Relaxed structures: TaW3S2Se6

In TaW3S2Se6, one Se atom in 12 (site 1 of 3) was replaced by Cl, Br or Te. All runs used one cell of 24 atoms, in which the atoms and the lattice relaxed.

Cl substituting for Se (site 1 of 3) in TaW3S2Se6 (Pmm2), 1 in 12, relaxed in r2SCAN+rVV10:
24
Lattice="6.5891 0 0 -3.2946 0.0023 -5.7112 0 12.6181 -0.0059" pbc="T T T"
Se 0 1.658 -4.76
Se 3.295 10.929 -4.771
Cl 0 11.034 -4.768
Se 3.295 1.671 -4.743
W 0 6.314 -4.716
W 3.295 6.314 -4.716
S -1.648 4.769 -3.835
S 1.648 4.769 -3.835
S -1.646 7.859 -3.834
S 1.646 7.859 -3.834
W -1.655 12.608 -3.813
W 1.655 12.608 -3.813
Ta 1.649 6.313 -1.951
Ta 4.941 6.313 -1.951
Se 1.66 1.665 -1.915
Se 4.929 1.665 -1.915
Se 1.643 10.932 -1.912
Se 4.946 10.932 -1.912
W 0 12.612 -0.957
W 3.295 12.608 -0.969
Se 0 4.639 -0.926
Se 3.295 4.64 -0.925
Se 0 7.982 -0.925
Se 3.295 7.987 -0.921

Cl substituting for Se (site 1 of 3) in TaW3S2Se6 (Pmm2), 1 in 12, relaxed in rVV10:
24
Lattice="6.6858 0 0 -3.3429 0.0079 -5.7946 0 12.7281 -0.0182" pbc="T T T"
Se 3.343 11.008 -4.855
Cl 0 11.118 -4.853
Se 0 1.694 -4.829
Se 3.343 1.709 -4.811
W 0 6.374 -4.786
W 3.343 6.374 -4.786
S -1.672 4.805 -3.896
S 1.672 4.805 -3.896
S -1.671 7.942 -3.893
S 1.671 7.942 -3.893
W -1.681 12.721 -3.882
W 1.681 12.721 -3.882
Ta 1.673 6.37 -1.987
Ta 5.013 6.37 -1.987
Se 1.667 11.01 -1.956
Se 5.019 11.01 -1.956
Se 1.685 1.699 -1.944
Se 5.001 1.699 -1.944
W 0 12.723 -0.984
W 3.343 12.718 -0.998
Se 0 4.666 -0.946
Se 3.343 4.667 -0.944
Se 0 8.067 -0.942
Se 3.343 8.073 -0.937

Br substituting for Se (site 1 of 3) in TaW3S2Se6 (Pmm2), 1 in 12, relaxed in r2SCAN+rVV10:
24
Lattice="6.6074 0 0 -3.3037 -0.0018 -5.7268 0 12.651 0.0046" pbc="T T T"
Se 0 1.643 -4.765
Se 3.304 1.678 -4.751
Br 0 10.907 -4.76
Se 3.304 10.974 -4.764
W 0 6.331 -4.732
W 3.304 6.332 -4.734
S -1.652 4.791 -3.848
S 1.652 4.791 -3.848
S -1.652 7.873 -3.848
S 1.652 7.873 -3.848
W -1.669 12.648 -3.799
W 1.669 12.648 -3.799
Ta 1.65 6.331 -1.96
Ta 4.957 6.331 -1.96
Se 1.663 1.675 -1.911
Se 4.945 1.675 -1.911
Se 1.647 10.98 -1.896
Se 4.96 10.98 -1.896
W 3.304 12.649 -0.962
W 0 0.005 -0.945
Se 0 4.661 -0.929
Se 3.304 4.664 -0.93
Se 0 8.002 -0.931
Se 3.304 7.999 -0.933

Br substituting for Se (site 1 of 3) in TaW3S2Se6 (Pmm2), 1 in 12, relaxed in rVV10:
24
Lattice="6.7049 0 0 -3.3524 -0.0034 -5.8108 0 12.7586 0.008" pbc="T T T"
Se 0 1.678 -4.835
Se 3.352 1.715 -4.82
W 0 6.381 -4.797
W 3.352 6.381 -4.799
Br 0 10.979 -4.824
Se 3.352 11.05 -4.829
W -1.695 0 -3.858
W 1.695 0 -3.858
S -1.676 4.817 -3.903
S 1.676 4.817 -3.903
S -1.676 7.945 -3.904
S 1.676 7.945 -3.904
Ta 1.674 6.381 -1.99
Ta 5.031 6.381 -1.99
Se 1.687 1.711 -1.94
Se 5.018 1.711 -1.94
Se 1.672 11.058 -1.92
Se 5.033 11.058 -1.92
W 0 0.009 -0.958
W 3.352 0.002 -0.981
Se 0 4.682 -0.942
Se 3.352 4.685 -0.942
Se 0 8.081 -0.944
Se 3.352 8.078 -0.946

Te substituting for Se (site 1 of 3) in TaW3S2Se6 (Pmm2), 1 in 12, relaxed in r2SCAN+rVV10:
24
Lattice="6.6435 0 0 -3.3217 -0.0178 -5.7564 0 12.9509 0.0409" pbc="T T T"
Se 0 1.653 -4.772
Se 3.322 1.693 -4.779
W 3.322 6.438 -4.755
W 0 6.441 -4.748
Te 0 11.091 -4.719
Se 3.322 11.318 -4.724
S -1.661 4.901 -3.871
S 1.661 4.901 -3.871
S -1.665 7.981 -3.879
S 1.665 7.981 -3.879
W -1.681 0.032 -3.8
W 1.681 0.032 -3.8
Ta 1.654 6.447 -1.983
Ta 4.989 6.447 -1.983
Se 1.656 1.698 -1.894
Se 4.988 1.698 -1.894
Se 1.66 11.33 -1.845
Se 4.983 11.33 -1.845
W 3.322 0.04 -0.951
W 0 0.039 -0.93
Se 0 4.788 -0.93
Se 3.322 4.795 -0.93
Se 0 8.119 -0.94
Se 3.322 8.106 -0.946

Te substituting for Se (site 1 of 3) in TaW3S2Se6 (Pmm2), 1 in 12, relaxed in rVV10:
24
Lattice="6.7397 0 0 -3.3698 -0.0231 -5.8394 0 13.0024 0.0533" pbc="T T T"
Se 0 1.683 -4.839
Se 3.37 1.722 -4.846
W 0 6.462 -4.819
W 3.37 6.459 -4.826
Te 0 11.103 -4.769
Se 3.37 11.332 -4.775
W -1.705 0.029 -3.852
W 1.705 0.029 -3.852
S -1.685 4.904 -3.921
S 1.685 4.904 -3.921
S -1.69 8.02 -3.932
S 1.69 8.02 -3.932
Ta 1.678 6.47 -2.002
Ta 5.062 6.47 -2.002
Se 1.68 1.729 -1.92
Se 5.06 1.729 -1.92
Se 1.685 11.348 -1.856
Se 5.055 11.348 -1.856
W 3.37 0.04 -0.96
Se 0 8.178 -0.954
Se 3.37 8.164 -0.962
W 0 0.038 -0.94
Se 0 4.78 -0.942
Se 3.37 4.786 -0.942
